Relaxed structures: NpI3

Sheets with different numbers of (010) layers were taken from layered NpI3, stacked as in the bulk. Each sheet stands free in vacuum, and its atoms and in-plane lattice relaxed.

NpI3 (Cmcm), spin-polarized, relaxed in rVV10:
{"group": "Cmcm", "cell": {"a": 4.333, "b": 14.033, "c": 10.01}, "sites": [["I", "4c", 0, 0.4252, 0.25], ["I", "8f", 0, 0.145, 0.0664], ["Np", "4c", 0, 0.2383, 0.75]]}

NpI3 (Cmcm), spin-polarized, relaxed in r2SCAN+D3(BJ):
{"group": "Cmcm", "cell": {"a": 4.317, "b": 14.13, "c": 9.943}, "sites": [["I", "4c", 0, 0.4219, 0.25], ["I", "8f", 0, 0.1473, 0.0668], ["Np", "4c", 0, 0.2385, 0.75]]}

A sheet of NpI3 (Cmcm), 1 layer, spin-polarized, relaxed in rVV10:
8
Lattice="4.3095 0 0 0 10.0147 0 0 0 17.9161" pbc="T T F"
I 2.155 7.511 6.455
I 0 0.678 7.486
I 0 4.329 7.486
Np 0 7.511 8.759
Np 2.155 2.504 9.158
I 2.155 5.685 10.43
I 2.155 9.337 10.43
I 0 2.504 11.461

A sheet of NpI3 (Cmcm), 1 layer, spin-polarized, relaxed in r2SCAN+D3(BJ):
8
Lattice="4.3053 0 0 0 9.9722 0 0 0 17.9161" pbc="T T F"
I 2.153 7.479 6.49
I 0 0.678 7.507
I 0 4.308 7.507
Np 0 7.479 8.768
Np 2.153 2.493 9.149
I 2.153 5.664 10.409
I 2.153 9.294 10.409
I 0 2.493 11.426

A sheet of NpI3 (Cmcm), 2 layers, spin-polarized, relaxed in rVV10:
16
Lattice="4.3195 0 0 0 10.0122 0 0 0 24.9324" pbc="T T F"
I 2.16 7.509 6.459
I 0 0.675 7.464
I 0 4.331 7.464
Np 0 7.509 8.759
Np 2.16 2.503 9.123
I 2.16 5.673 10.412
I 2.16 9.345 10.412
I 0 2.503 11.421
I 0 7.509 13.512
I 2.16 0.667 14.52
I 2.16 4.339 14.52
Np 2.16 7.509 15.81
Np 0 2.503 16.173
I 0 5.681 17.469
I 0 9.337 17.469
I 2.16 2.503 18.473

A sheet of NpI3 (Cmcm), 2 layers, spin-polarized, relaxed in r2SCAN+D3(BJ):
16
Lattice="4.3101 0 0 0 9.9583 0 0 0 24.9324" pbc="T T F"
I 2.155 7.469 6.464
I 0 0.675 7.462
I 0 4.304 7.462
Np 0 7.469 8.74
Np 2.155 2.49 9.094
I 2.155 5.648 10.365
I 2.155 9.29 10.365
I 0 2.49 11.363
I 0 7.469 13.569
I 2.155 0.669 14.567
I 2.155 4.31 14.567
Np 2.155 7.469 15.838
Np 0 2.49 16.192
I 0 5.654 17.471
I 0 9.283 17.471
I 2.155 2.49 18.468
